Relaxed structures: MoSeTe

Biaxial strain was applied to a sheet of MoSeTe in its plane. Positive strain is tensile. Only the atoms relaxed in the strained cells.

A sheet of MoSeTe, -2.4% biaxial strain in its plane, relaxed in PBEsol (VASP):
3
Lattice="0 -3.2987 0 2.8568 1.6493 0 0 0 16.4974" pbc="T T F"
Te 1.897 0 6.479
Mo 0.945 -1.649 8.376
Se 1.897 0 10.017

A sheet of MoSeTe, -1.2% biaxial strain in its plane, relaxed in PBEsol (VASP):
3
Lattice="0 -3.3393 0 2.8919 1.6696 0 0 0 16.4974" pbc="T T F"
Te 1.92 0 6.496
Mo 0.956 -1.67 8.375
Se 1.92 0 10.001

A sheet of MoSeTe, +1.2% biaxial strain in its plane, relaxed in PBEsol (VASP):
3
Lattice="0 -3.4204 0 2.9621 1.7102 0 0 0 16.4974" pbc="T T F"
Te 1.967 0 6.528
Mo 0.98 -1.71 8.373
Se 1.967 0 9.971

A sheet of MoSeTe, +2.4% biaxial strain in its plane, relaxed in PBEsol (VASP):
3
Lattice="0 -3.4609 0 2.9973 1.7305 0 0 0 16.4974" pbc="T T F"
Te 1.99 0 6.543
Mo 0.991 -1.73 8.373
Se 1.99 0 9.956
